Relaxed structures: InGaP2

One point defect at a time was put into InGaP2: P vacancy (next to 1 Ga and 3 In); In vacancy; P-on-In antisite. The perfect cell has 28 atoms. Its lattice was held, and the atoms relaxed.

A neutral In vacancy in InGaP2 (R3m), 28-atom cell, spin-polarized, relaxed in PBEsol (VASP):
{"group": "R3", "cell": {"a": 10.579, "c": 19.682}, "sites": [["Ga", "3a", 0, 0, 0.5006], ["Ga", "9b", 0.0462, 0.8131, 0.1638], ["Ga", "9b", 0.1472, 0.434, 0.501], ["In", "9b", 0.0568, 0.8035, 0.6665], ["In", "9b", 0.1448, 0.4135, 0.0024], ["P", "3a", 0, 0, 0.3801], ["P", "3a", 0, 0, 0.8759], ["P", "9b", 0.035, 0.8468, 0.0441], ["P", "9b", 0.046, 0.8063, 0.5355], ["P", "9b", 0.1416, 0.4268, 0.8716], ["P", "9b", 0.1465, 0.4262, 0.3799]]}

A neutral P-on-In antisite in InGaP2 (R3m), 28-atom cell, relaxed in PBEsol (VASP):
{"group": "R3", "cell": {"a": 10.579, "c": 19.682}, "sites": [["Ga", "3a", 0, 0, 0.4998], ["Ga", "9b", 0.0487, 0.8119, 0.1708], ["Ga", "9b", 0.1493, 0.4354, 0.4965], ["In", "9b", 0.0611, 0.8152, 0.6647], ["In", "9b", 0.1446, 0.4198, 0.9985], ["P", "3a", 0, 0, 0.0117], ["P", "3a", 0, 0, 0.3791], ["P", "3a", 0, 0, 0.8653], ["P", "9b", 0.0397, 0.8262, 0.0514], ["P", "9b", 0.0506, 0.8103, 0.5354], ["P", "9b", 0.1414, 0.4237, 0.8698], ["P", "9b", 0.1474, 0.4207, 0.3777]]}
